Relaxed structures: SrMgTl2Cl6

In SrMgTl2Cl6, every Sr atom was replaced by Ca or Ba. Each began in the structure of SrMgTl2Cl6, and the atoms and the lattice relaxed within its symmetry.

SrMgTl2Cl6 (R-3), relaxed in PBEsol (our DFT code):
{"group": "R-3", "cell": {"a": 7.489, "c": 17.364}, "sites": [["Cl", "18f", 0.0328, 0.4374, 0.25], ["Mg", "3b", 0, 0, 0.5], ["Sr", "3a", 0, 0, 0], ["Tl", "6c", 0, 0, 0.2727]]}

SrMgTl2Cl6 (R-3), relaxed in LDA (GPAW):
{"group": "R-3", "cell": {"a": 7.399, "c": 16.709}, "sites": [["Cl", "18f", 0.0353, 0.4336, 0.2511], ["Mg", "3b", 0, 0, 0.5], ["Sr", "3a", 0, 0, 0], ["Tl", "6c", 0, 0, 0.2684]]}

SrMgTl2Cl6 (R-3), relaxed in GAM (VASP):
{"group": "R-3", "cell": {"a": 7.617, "c": 17.998}, "sites": [["Cl", "18f", 0.0283, 0.4443, 0.2475], ["Mg", "3b", 0, 0, 0.5], ["Sr", "3a", 0, 0, 0], ["Tl", "6c", 0, 0, 0.262]]}

SrMgTl2Cl6 (R-3), relaxed in r2SCAN+rVV10+SOC (our DFT code):
{"group": "R-3", "cell": {"a": 7.505, "c": 17.236}, "sites": [["Cl", "18f", 0.0325, 0.4382, 0.2496], ["Mg", "3b", 0, 0, 0.5], ["Sr", "3a", 0, 0, 0], ["Tl", "6c", 0, 0, 0.2653]]}

SrMgTl2Cl6 (R-3), relaxed in HSE06 (our DFT code):
{"group": "R-3", "cell": {"a": 7.575, "c": 17.771}, "sites": [["Cl", "18f", 0.0312, 0.4439, 0.2488], ["Mg", "3b", 0, 0, 0.5], ["Sr", "3a", 0, 0, 0], ["Tl", "6c", 0, 0, 0.2698]]}

CaMgTl2Cl6 (R-3), relaxed in LDA (GPAW):
{"group": "R-3", "cell": {"a": 7.172, "c": 16.701}, "sites": [["Ca", "3a", 0, 0, 0], ["Cl", "18f", 0.0195, 0.4397, 0.2499], ["Mg", "3b", 0, 0, 0.5], ["Tl", "6c", 0, 0, 0.2612]]}

CaMgTl2Cl6 (R-3), relaxed in GAM (VASP):
{"group": "R-3", "cell": {"a": 7.419, "c": 17.87}, "sites": [["Ca", "3a", 0, 0, 0], ["Cl", "18f", 0.0153, 0.4537, 0.2476], ["Mg", "3b", 0, 0, 0.5], ["Tl", "6c", 0, 0, 0.2535]]}

CaMgTl2Cl6 (R-3), relaxed in r2SCAN+rVV10+SOC (our DFT code):
{"group": "R-3", "cell": {"a": 7.274, "c": 17.243}, "sites": [["Ca", "3a", 0, 0, 0], ["Cl", "18f", 0.0172, 0.4461, 0.2486], ["Mg", "3b", 0, 0, 0.5], ["Tl", "6c", 0, 0, 0.2564]]}

CaMgTl2Cl6 (R-3), relaxed in HSE06 (our DFT code):
{"group": "R-3", "cell": {"a": 7.36, "c": 17.641}, "sites": [["Ca", "3a", 0, 0, 0], ["Cl", "18f", 0.0172, 0.4513, 0.2484], ["Mg", "3b", 0, 0, 0.5], ["Tl", "6c", 0, 0, 0.2586]]}

BaMgTl2Cl6 (R-3), relaxed in PBEsol (our DFT code) (doubtful: two programs disagree under PBEsol):
{"group": "R-3", "cell": {"a": 7.715, "c": 17.45}, "sites": [["Ba", "3a", 0, 0, 0], ["Cl", "18f", 0.0473, 0.4324, 0.2504], ["Mg", "3b", 0, 0, 0.5], ["Tl", "6c", 0, 0, 0.2783]]}

BaMgTl2Cl6 (R-3), relaxed in LDA (GPAW):
{"group": "R-3", "cell": {"a": 7.654, "c": 16.595}, "sites": [["Ba", "3a", 0, 0, 0], ["Cl", "18f", 0.0431, 0.281, 0.5858], ["Mg", "3b", 0, 0, 0.5], ["Tl", "6c", 0, 0, 0.2722]]}

BaMgTl2Cl6 (R-3), relaxed in GAM (VASP):
{"group": "R-3", "cell": {"a": 7.846, "c": 18.105}, "sites": [["Ba", "3a", 0, 0, 0], ["Cl", "18f", 0.0431, 0.4373, 0.2477], ["Mg", "3b", 0, 0, 0.5], ["Tl", "6c", 0, 0, 0.2707]]}

BaMgTl2Cl6 (R-3), relaxed in r2SCAN+rVV10+SOC (our DFT code):
{"group": "R-3", "cell": {"a": 7.777, "c": 17.047}, "sites": [["Ba", "3a", 0, 0, 0], ["Cl", "18f", 0.0494, 0.2834, 0.5847], ["Mg", "3b", 0, 0, 0.5], ["Tl", "6c", 0, 0, 0.2701]]}

BaMgTl2Cl6 (R-3), relaxed in HSE06 (our DFT code):
{"group": "R-3", "cell": {"a": 7.816, "c": 17.873}, "sites": [["Ba", "3a", 0, 0, 0], ["Cl", "18f", 0.0461, 0.4385, 0.2492], ["Mg", "3b", 0, 0, 0.5], ["Tl", "6c", 0, 0, 0.2776]]}

BaMgTl2Cl6 (R-3), held on the lattice of SrMgTl2Cl6, relaxed in r2SCAN (our DFT code):
{"group": "R-3", "cell": {"a": 7.549, "c": 17.541}, "sites": [["Ba", "3a", 0, 0, 0], ["Cl", "18f", 0.0448, 0.4304, 0.2482], ["Mg", "3b", 0, 0, 0.5], ["Tl", "6c", 0, 0, 0.2694]]}

BaMgTl2Cl6 (R-3), held on the lattice of SrMgTl2Cl6, relaxed in PBEsol (our DFT code):
{"group": "R-3", "cell": {"a": 7.489, "c": 17.364}, "sites": [["Ba", "3a", 0, 0, 0], ["Cl", "18f", 0.0446, 0.4277, 0.2489], ["Mg", "3b", 0, 0, 0.5], ["Tl", "6c", 0, 0, 0.2738]]}

BaMgTl2Cl6 (R-3), held on the lattice of SrMgTl2Cl6, relaxed in LDA (GPAW):
{"group": "R-3", "cell": {"a": 7.399, "c": 16.704}, "sites": [["Ba", "3a", 0, 0, 0], ["Cl", "18f", 0.0427, 0.2841, 0.5839], ["Mg", "3b", 0, 0, 0.5], ["Tl", "6c", 0, 0, 0.2686]]}

BaMgTl2Cl6 (R-3), held on the lattice of SrMgTl2Cl6, relaxed in GAM (VASP):
{"group": "R-3", "cell": {"a": 7.616, "c": 17.999}, "sites": [["Ba", "3a", 0, 0, 0], ["Cl", "18f", 0.0403, 0.4334, 0.2463], ["Mg", "3b", 0, 0, 0.5], ["Tl", "6c", 0, 0, 0.265]]}

BaMgTl2Cl6 (R-3), held on the lattice of SrMgTl2Cl6, relaxed in r2SCAN+rVV10+SOC (our DFT code):
{"group": "R-3", "cell": {"a": 7.505, "c": 17.238}, "sites": [["Ba", "3a", 0, 0, 0], ["Cl", "18f", 0.046, 0.4286, 0.249], ["Mg", "3b", 0, 0, 0.5], ["Tl", "6c", 0, 0, 0.2662]]}

BaMgTl2Cl6 (R-3), held on the lattice of SrMgTl2Cl6, relaxed in HSE06 (our DFT code):
{"group": "R-3", "cell": {"a": 7.577, "c": 17.771}, "sites": [["Ba", "3a", 0, 0, 0], ["Cl", "18f", 0.0431, 0.4322, 0.2476], ["Mg", "3b", 0, 0, 0.5], ["Tl", "6c", 0, 0, 0.2715]]}
